Relaxed structures: InGaSe2

In InGaSe2, one Se atom in 16 (next to 2 Ga and 4 In) was replaced by As, Sb or I. All runs used one cell of 32 atoms, in which the atoms and the lattice relaxed.

As substituting for Se (next to 2 Ga and 4 In) in InGaSe2 (P4/mmm), 1 in 16, relaxed in r2SCAN (VASP):
{"group": "I4/mmm", "cell": {"a": 11.383, "c": 11.272}, "sites": [["As", "2b", 0, 0, 0.5], ["Ga", "4d", 0, 0.5, 0.25], ["Ga", "4e", 0, 0, 0.2591], ["Ga", "8f", 0.25, 0.25, 0.25], ["In", "8i", 0, 0.2498, 0], ["In", "8j", 0, 0.2451, 0.5], ["Se", "2a", 0, 0, 0], ["Se", "4c", 0, 0.5, 0], ["Se", "8h", 0.2485, 0.2485, 0], ["Se", "16n", 0, 0.251, 0.2486]]}

As substituting for Se (next to 2 Ga and 4 In) in InGaSe2 (P4/mmm), 1 in 16, relaxed in PBEsol (VASP):
{"group": "I4/mmm", "cell": {"a": 11.287, "c": 11.193}, "sites": [["As", "2b", 0, 0, 0.5], ["Ga", "4d", 0, 0.5, 0.25], ["Ga", "4e", 0, 0, 0.2582], ["Ga", "8f", 0.25, 0.25, 0.25], ["In", "8i", 0, 0.2498, 0], ["In", "8j", 0, 0.2456, 0.5], ["Se", "2a", 0, 0, 0], ["Se", "4c", 0, 0.5, 0], ["Se", "8h", 0.2488, 0.2488, 0], ["Se", "16n", 0, 0.2502, 0.249]]}

Sb substituting for Se (next to 2 Ga and 4 In) in InGaSe2 (P4/mmm), 1 in 16, relaxed in r2SCAN (VASP):
{"group": "I4/mmm", "cell": {"a": 11.471, "c": 11.299}, "sites": [["Ga", "4d", 0, 0.5, 0.25], ["Ga", "4e", 0, 0, 0.2486], ["Ga", "8f", 0.25, 0.25, 0.25], ["In", "8i", 0, 0.25, 0], ["In", "8j", 0, 0.2535, 0.5], ["Sb", "2b", 0, 0, 0.5], ["Se", "2a", 0, 0, 0], ["Se", "4c", 0, 0.5, 0], ["Se", "8h", 0.2466, 0.2466, 0], ["Se", "16n", 0, 0.2522, 0.2464]]}

Sb substituting for Se (next to 2 Ga and 4 In) in InGaSe2 (P4/mmm), 1 in 16, relaxed in PBEsol (VASP):
{"group": "I4/mmm", "cell": {"a": 11.355, "c": 11.236}, "sites": [["Ga", "4d", 0, 0.5, 0.25], ["Ga", "4e", 0, 0, 0.248], ["Ga", "8f", 0.25, 0.25, 0.25], ["In", "8i", 0, 0.2499, 0], ["In", "8j", 0, 0.2539, 0.5], ["Sb", "2b", 0, 0, 0.5], ["Se", "2a", 0, 0, 0], ["Se", "4c", 0, 0.5, 0], ["Se", "8h", 0.2475, 0.2475, 0], ["Se", "16n", 0, 0.2522, 0.2475]]}

I substituting for Se (next to 2 Ga and 4 In) in InGaSe2 (P4/mmm), 1 in 16, relaxed in r2SCAN (VASP):
{"group": "I4/mmm", "cell": {"a": 11.499, "c": 11.49}, "sites": [["Ga", "4d", 0, 0.5, 0.25], ["Ga", "4e", 0, 0, 0.2336], ["Ga", "8f", 0.25, 0.25, 0.25], ["I", "2b", 0, 0, 0.5], ["In", "8i", 0, 0.2501, 0], ["In", "8j", 0, 0.2629, 0.5], ["Se", "2a", 0, 0, 0], ["Se", "4c", 0, 0.5, 0], ["Se", "8h", 0.2494, 0.2494, 0], ["Se", "16n", 0, 0.25, 0.2491]]}

I substituting for Se (next to 2 Ga and 4 In) in InGaSe2 (P4/mmm), 1 in 16, relaxed in PBEsol (VASP):
{"group": "I4/mmm", "cell": {"a": 11.392, "c": 11.39}, "sites": [["Ga", "4d", 0, 0.5, 0.25], ["Ga", "4e", 0, 0, 0.2348], ["Ga", "8f", 0.25, 0.25, 0.25], ["I", "2b", 0, 0, 0.5], ["In", "8i", 0, 0.2501, 0], ["In", "8j", 0, 0.2624, 0.5], ["Se", "2a", 0, 0, 0], ["Se", "4c", 0, 0.5, 0], ["Se", "8h", 0.2498, 0.2498, 0], ["Se", "16n", 0, 0.2502, 0.2497]]}
